Relaxed structures: La2Y3LuO9

In La2Y3LuO9, every Y atom was replaced by Al or Sc. Each began in the structure of La2Y3LuO9, and the atoms and the lattice relaxed within its symmetry.

La2Y3LuO9 (P3m1), relaxed in BEEF-vdW (VASP):
{"group": "P3m1", "cell": {"a": 3.764, "c": 18.081}, "sites": [["La", "1b", "1/3", "2/3", 0.0758], ["La", "1c", "2/3", "1/3", 0.2611], ["Lu", "1b", "1/3", "2/3", 0.4288], ["O", "1a", 0, 0, 0.3482], ["O", "1a", 0, 0, 0.6649], ["O", "1a", 0, 0, 0.9862], ["O", "1b", "1/3", "2/3", 0.2187], ["O", "1b", "1/3", "2/3", 0.553], ["O", "1b", "1/3", "2/3", 0.8732], ["O", "1c", "2/3", "1/3", 0.1165], ["O", "1c", "2/3", "1/3", 0.4581], ["O", "1c", "2/3", "1/3", 0.7775], ["Y", "1b", "1/3", "2/3", 0.7462], ["Y", "1c", "2/3", "1/3", 0.5858], ["Y", "1c", "2/3", "1/3", 0.906]]}

La2Al3LuO9 (P3m1), unstable to distortion according to a learned potential, relaxed in PBEsol (VASP):
{"group": "P3m1", "cell": {"a": 3.485, "c": 16.939}, "sites": [["Al", "1b", "1/3", "2/3", 0.7442], ["Al", "1c", "2/3", "1/3", 0.6003], ["Al", "1c", "2/3", "1/3", 0.8787], ["La", "1b", "1/3", "2/3", 0.0498], ["La", "1c", "2/3", "1/3", 0.2606], ["Lu", "1b", "1/3", "2/3", 0.4454], ["O", "1a", 0, 0, 0.3644], ["O", "1a", 0, 0, 0.6775], ["O", "1a", 0, 0, 0.9598], ["O", "1b", "1/3", "2/3", 0.2117], ["O", "1b", "1/3", "2/3", 0.5822], ["O", "1b", "1/3", "2/3", 0.8604], ["O", "1c", "2/3", "1/3", 0.1071], ["O", "1c", "2/3", "1/3", 0.4881], ["O", "1c", "2/3", "1/3", 0.7698]]}

La2Al3LuO9 (P3m1), unstable to distortion according to a learned potential, relaxed in r2SCAN (VASP):
{"group": "P3m1", "cell": {"a": 3.479, "c": 17.215}, "sites": [["Al", "1b", "1/3", "2/3", 0.745], ["Al", "1c", "2/3", "1/3", 0.5994], ["Al", "1c", "2/3", "1/3", 0.8767], ["La", "1b", "1/3", "2/3", 0.0481], ["La", "1c", "2/3", "1/3", 0.2617], ["Lu", "1b", "1/3", "2/3", 0.4463], ["O", "1a", 0, 0, 0.3663], ["O", "1a", 0, 0, 0.6784], ["O", "1a", 0, 0, 0.9579], ["O", "1b", "1/3", "2/3", 0.213], ["O", "1b", "1/3", "2/3", 0.582], ["O", "1b", "1/3", "2/3", 0.8591], ["O", "1c", "2/3", "1/3", 0.1063], ["O", "1c", "2/3", "1/3", 0.4895], ["O", "1c", "2/3", "1/3", 0.7704]]}

La2Al3LuO9 (P3m1), unstable to distortion according to a learned potential, relaxed in BEEF-vdW (VASP):
{"group": "P3m1", "cell": {"a": 3.514, "c": 17.49}, "sites": [["Al", "1b", "1/3", "2/3", 0.7455], ["Al", "1c", "2/3", "1/3", 0.5983], ["Al", "1c", "2/3", "1/3", 0.8769], ["La", "1b", "1/3", "2/3", 0.0479], ["La", "1c", "2/3", "1/3", 0.2618], ["Lu", "1b", "1/3", "2/3", 0.4456], ["O", "1a", 0, 0, 0.3657], ["O", "1a", 0, 0, 0.6785], ["O", "1a", 0, 0, 0.9592], ["O", "1b", "1/3", "2/3", 0.2149], ["O", "1b", "1/3", "2/3", 0.5809], ["O", "1b", "1/3", "2/3", 0.8594], ["O", "1c", "2/3", "1/3", 0.1054], ["O", "1c", "2/3", "1/3", 0.4886], ["O", "1c", "2/3", "1/3", 0.7713]]}

La2Sc3LuO9 (P3m1), unstable to distortion according to a learned potential, relaxed in PBEsol (VASP):
{"group": "P3m1", "cell": {"a": 3.615, "c": 17.023}, "sites": [["La", "1b", "1/3", "2/3", 0.0623], ["La", "1c", "2/3", "1/3", 0.2607], ["Lu", "1b", "1/3", "2/3", 0.4381], ["O", "1a", 0, 0, 0.3569], ["O", "1a", 0, 0, 0.6716], ["O", "1a", 0, 0, 0.9722], ["O", "1b", "1/3", "2/3", 0.2149], ["O", "1b", "1/3", "2/3", 0.5693], ["O", "1b", "1/3", "2/3", 0.866], ["O", "1c", "2/3", "1/3", 0.1117], ["O", "1c", "2/3", "1/3", 0.4732], ["O", "1c", "2/3", "1/3", 0.7722], ["Sc", "1b", "1/3", "2/3", 0.7436], ["Sc", "1c", "2/3", "1/3", 0.5952], ["Sc", "1c", "2/3", "1/3", 0.892]]}

La2Sc3LuO9 (P3m1), unstable to distortion according to a learned potential, relaxed in r2SCAN (VASP):
{"group": "P3m1", "cell": {"a": 3.63, "c": 17.262}, "sites": [["La", "1b", "1/3", "2/3", 0.0623], ["La", "1c", "2/3", "1/3", 0.2611], ["Lu", "1b", "1/3", "2/3", 0.4384], ["O", "1a", 0, 0, 0.3576], ["O", "1a", 0, 0, 0.6714], ["O", "1a", 0, 0, 0.9718], ["O", "1b", "1/3", "2/3", 0.2158], ["O", "1b", "1/3", "2/3", 0.5687], ["O", "1b", "1/3", "2/3", 0.8655], ["O", "1c", "2/3", "1/3", 0.1113], ["O", "1c", "2/3", "1/3", 0.4733], ["O", "1c", "2/3", "1/3", 0.7726], ["Sc", "1b", "1/3", "2/3", 0.7437], ["Sc", "1c", "2/3", "1/3", 0.5948], ["Sc", "1c", "2/3", "1/3", 0.8917]]}

La2Sc3LuO9 (P3m1), unstable to distortion according to a learned potential, relaxed in BEEF-vdW (VASP):
{"group": "P3m1", "cell": {"a": 3.656, "c": 17.555}, "sites": [["La", "1b", "1/3", "2/3", 0.062], ["La", "1c", "2/3", "1/3", 0.2605], ["Lu", "1b", "1/3", "2/3", 0.438], ["O", "1a", 0, 0, 0.3571], ["O", "1a", 0, 0, 0.672], ["O", "1a", 0, 0, 0.9725], ["O", "1b", "1/3", "2/3", 0.2166], ["O", "1b", "1/3", "2/3", 0.568], ["O", "1b", "1/3", "2/3", 0.8656], ["O", "1c", "2/3", "1/3", 0.1106], ["O", "1c", "2/3", "1/3", 0.4733], ["O", "1c", "2/3", "1/3", 0.7739], ["Sc", "1b", "1/3", "2/3", 0.7449], ["Sc", "1c", "2/3", "1/3", 0.5936], ["Sc", "1c", "2/3", "1/3", 0.8915]]}

La2Sc3LuO9 (P3m1), held on the lattice of La2Y3LuO9, relaxed in HSE06 (VASP):
{"group": "P3m1", "cell": {"a": 3.731, "c": 17.799}, "sites": [["La", "1b", "1/3", "2/3", 0.0609], ["La", "1c", "2/3", "1/3", 0.261], ["Lu", "1b", "1/3", "2/3", 0.4402], ["O", "1a", 0, 0, 0.3593], ["O", "1a", 0, 0, 0.6725], ["O", "1a", 0, 0, 0.972], ["O", "1b", "1/3", "2/3", 0.2216], ["O", "1b", "1/3", "2/3", 0.5679], ["O", "1b", "1/3", "2/3", 0.8631], ["O", "1c", "2/3", "1/3", 0.1073], ["O", "1c", "2/3", "1/3", 0.475], ["O", "1c", "2/3", "1/3", 0.7739], ["Sc", "1b", "1/3", "2/3", 0.7451], ["Sc", "1c", "2/3", "1/3", 0.5922], ["Sc", "1c", "2/3", "1/3", 0.8881]]}

La2Sc3LuO9 (P3m1), held on the lattice of La2Y3LuO9, relaxed in PBEsol (VASP):
{"group": "P3m1", "cell": {"a": 3.72, "c": 17.566}, "sites": [["La", "1b", "1/3", "2/3", 0.062], ["La", "1c", "2/3", "1/3", 0.2604], ["Lu", "1b", "1/3", "2/3", 0.4397], ["O", "1a", 0, 0, 0.3584], ["O", "1a", 0, 0, 0.6722], ["O", "1a", 0, 0, 0.9728], ["O", "1b", "1/3", "2/3", 0.2192], ["O", "1b", "1/3", "2/3", 0.5678], ["O", "1b", "1/3", "2/3", 0.8641], ["O", "1c", "2/3", "1/3", 0.1089], ["O", "1c", "2/3", "1/3", 0.474], ["O", "1c", "2/3", "1/3", 0.7736], ["Sc", "1b", "1/3", "2/3", 0.745], ["Sc", "1c", "2/3", "1/3", 0.5926], ["Sc", "1c", "2/3", "1/3", 0.8893]]}

La2Sc3LuO9 (P3m1), held on the lattice of La2Y3LuO9, relaxed in r2SCAN (VASP):
{"group": "P3m1", "cell": {"a": 3.74, "c": 17.786}, "sites": [["La", "1b", "1/3", "2/3", 0.0614], ["La", "1c", "2/3", "1/3", 0.2613], ["Lu", "1b", "1/3", "2/3", 0.4401], ["O", "1a", 0, 0, 0.3594], ["O", "1a", 0, 0, 0.672], ["O", "1a", 0, 0, 0.9719], ["O", "1b", "1/3", "2/3", 0.2207], ["O", "1b", "1/3", "2/3", 0.5675], ["O", "1b", "1/3", "2/3", 0.8635], ["O", "1c", "2/3", "1/3", 0.1081], ["O", "1c", "2/3", "1/3", 0.4743], ["O", "1c", "2/3", "1/3", 0.7736], ["Sc", "1b", "1/3", "2/3", 0.745], ["Sc", "1c", "2/3", "1/3", 0.5923], ["Sc", "1c", "2/3", "1/3", 0.8888]]}

La2Sc3LuO9 (P3m1), held on the lattice of La2Y3LuO9, relaxed in BEEF-vdW (VASP):
{"group": "P3m1", "cell": {"a": 3.764, "c": 18.076}, "sites": [["La", "1b", "1/3", "2/3", 0.0602], ["La", "1c", "2/3", "1/3", 0.2619], ["Lu", "1b", "1/3", "2/3", 0.4406], ["O", "1a", 0, 0, 0.3599], ["O", "1a", 0, 0, 0.6725], ["O", "1a", 0, 0, 0.9718], ["O", "1b", "1/3", "2/3", 0.2225], ["O", "1b", "1/3", "2/3", 0.5672], ["O", "1b", "1/3", "2/3", 0.8627], ["O", "1c", "2/3", "1/3", 0.1067], ["O", "1c", "2/3", "1/3", 0.4749], ["O", "1c", "2/3", "1/3", 0.7743], ["Sc", "1b", "1/3", "2/3", 0.7455], ["Sc", "1c", "2/3", "1/3", 0.5916], ["Sc", "1c", "2/3", "1/3", 0.8878]]}
